Crystal record: La7Mn2Zn (P4/mbm)

The starting structure is that of La7Ni2Zn (P4/mbm), with Ni replaced by Mn.

VASP relaxed the atoms and the lattice in PBE, with PBE PAW potentials (Mn_pv, Zn, La), a 520 eV cutoff, Gaussian smearing of 0.1 eV and 2×2×7 k-points along the computed cell's own vectors. The spins are collinear and spin–orbit coupling is left out, so no moment has an orbital part. An atom's moment is the part within a sphere round it, so the atoms' moments needn't add up to the cell's. In a test, such moments on V to Ni lay typically 0.2 to 0.4 μB from measured ordered moments. In a test, a search of spin orders like the one below ended with antiparallel spins for three in four known antiferromagnets, and with parallel ones for seven in eight ferromagnets.

Computing times, on virtual CPUs of a shared server
Method | k-points | Work | Runs | Total CPU time
PBE (VASP) | 2×2×7 | 1 cell of 20 atoms, relaxed | 9 | 25 h
A total includes any relaxation, mostly from another method's geometry, and further runs for band edges, spin states, other properties or references, whose cells and meshes can differ.

The PBE formation energy is against the pure elements, each relaxed by the same method, and has no fitted corrections. In a test on known compounds, such values lay typically 0.05 eV per atom from measured enthalpies, and over 0.18 in one case of ten.

The crystal is tetragonal (P4/mbm). Its 20-atom cell in fractional coordinates:
a, b, c = 12.41, 12.41, 3.923 Å; α, β, γ = 90°, 90°, 90°
Mn 0.1304 0.6304 0
Mn 0.8696 0.3696 0
Mn 0.3696 0.1304 0
Mn 0.6304 0.8696 0
Zn 0.5 0.5 0
Zn 0 0 0
La 0 0.5 0.5
La 0.5 0 0.5
La 0.3217 0.8217 0
La 0.6783 0.1783 0
La 0.1783 0.3217 0
La 0.8217 0.6783 0
La 0.5598 0.7032 0.5
La 0.4402 0.2968 0.5
La 0.9402 0.2032 0.5
La 0.0598 0.7968 0.5
La 0.7032 0.4402 0.5
La 0.2968 0.5598 0.5
La 0.2032 0.0598 0.5
La 0.7968 0.9402 0.5

Spin moments in μB, in the same order of atoms:
PBE: 2.84 2.84 −2.84 −2.84 0.00 0.00 −0.20 0.20 −0.02 −0.02 0.02 0.02 0.15 0.15 −0.15 −0.15 −0.15 −0.15 0.15 0.15

Property | Method and value
Net spin moment of the 20-atom cell | PBE gives 0.00 μB
Formation energy | PBE gives 0.075 eV/atom
Volume | PBE gives 30.21 Å³ per atom

In PBE the state given has antiparallel spins that cancel, and no gap or one of under 0.1 eV. Its spins started with sizes of 4 μB on Mn. The crystal was first relaxed from a start with parallel spins, and two other patterns of signs were then tried at that geometry. The lower lay 7 meV per atom of Mn below the first state, so it was relaxed in its turn and is the one given. The first had parallel spins, with a net moment of 9.07 μB for this cell. So small a difference leaves the true order open. The relaxation kept the symmetry of the atoms and their starting spins. Any distortions of under 0.02 Å were then averaged out.

As the formation energy is positive, the crystal is unstable against its elements in this method.